Relaxed structures: PbCdSeTe

One point defect at a time was put into PbCdSeTe: Te-on-Se antisite; Cd vacancy. The perfect cell has 28 atoms. Its lattice was held, and the atoms relaxed.

A neutral Te-on-Se antisite in PbCdSeTe (R3m), 28-atom cell, relaxed in r2SCAN (VASP):
{"group": "R3", "cell": {"a": 11.455, "c": 21.196}, "sites": [["Cd", "3a", 0, 0, 0.3636], ["Cd", "9b", 0.0523, 0.249, 0.0285], ["Cd", "9b", 0.1428, 0.7129, 0.363], ["Pb", "3a", 0, 0, 0.8523], ["Pb", "9b", 0.0465, 0.2374, 0.5188], ["Pb", "9b", 0.1372, 0.7182, 0.8542], ["Se", "9b", 0.0454, 0.2358, 0.7664], ["Se", "9b", 0.1407, 0.71, 0.0985], ["Te", "3a", 0, 0, 0.0981], ["Te", "3a", 0, 0, 0.6148], ["Te", "9b", 0.0482, 0.2368, 0.2804], ["Te", "9b", 0.146, 0.7199, 0.6141]]}

A neutral Te-on-Se antisite in PbCdSeTe (R3m), 28-atom cell, relaxed in PBEsol (GPAW):
{"group": "R3", "cell": {"a": 11.305, "c": 20.813}, "sites": [["Cd", "3a", 0, 0, 0.9349], ["Cd", "9b", 0.0525, 0.2487, 0.5997], ["Cd", "9b", 0.1429, 0.713, 0.9343], ["Pb", "3a", 0, 0, 0.4237], ["Pb", "9b", 0.046, 0.2371, 0.09], ["Pb", "9b", 0.1372, 0.7183, 0.4253], ["Se", "9b", 0.0452, 0.2359, 0.3374], ["Se", "9b", 0.1408, 0.7103, 0.6698], ["Te", "3a", 0, 0, 0.1866], ["Te", "3a", 0, 0, 0.6696], ["Te", "9b", 0.0489, 0.2367, 0.8522], ["Te", "9b", 0.1466, 0.7202, 0.1864]]}

A neutral Cd vacancy in PbCdSeTe (R3m), 28-atom cell, relaxed in r2SCAN (VASP):
{"group": "R3", "cell": {"a": 11.455, "c": 21.196}, "sites": [["Cd", "9b", 0.0516, 0.2415, 0.4575], ["Cd", "9b", 0.1397, 0.7153, 0.7926], ["Pb", "3a", 0, 0, 0.2793], ["Pb", "9b", 0.038, 0.2343, 0.9487], ["Pb", "9b", 0.1423, 0.7117, 0.2809], ["Se", "3a", 0, 0, 0.5286], ["Se", "9b", 0.0491, 0.2367, 0.1928], ["Se", "9b", 0.1298, 0.7231, 0.5303], ["Te", "3a", 0, 0, 0.0402], ["Te", "9b", 0.055, 0.2451, 0.7098], ["Te", "9b", 0.1471, 0.7171, 0.0408]]}

A neutral Cd vacancy in PbCdSeTe (R3m), 28-atom cell, relaxed in PBEsol (GPAW):
{"group": "R3", "cell": {"a": 11.305, "c": 20.813}, "sites": [["Cd", "9b", 0.052, 0.2416, 0.3145], ["Cd", "9b", 0.1406, 0.7152, 0.649], ["Pb", "3a", 0, 0, 0.1364], ["Pb", "9b", 0.0386, 0.2347, 0.8051], ["Pb", "9b", 0.1425, 0.7123, 0.1382], ["Se", "3a", 0, 0, 0.385], ["Se", "9b", 0.0484, 0.2372, 0.0501], ["Se", "9b", 0.1308, 0.7204, 0.3871], ["Te", "3a", 0, 0, 0.8989], ["Te", "9b", 0.0536, 0.2432, 0.5676], ["Te", "9b", 0.1468, 0.7174, 0.8987]]}
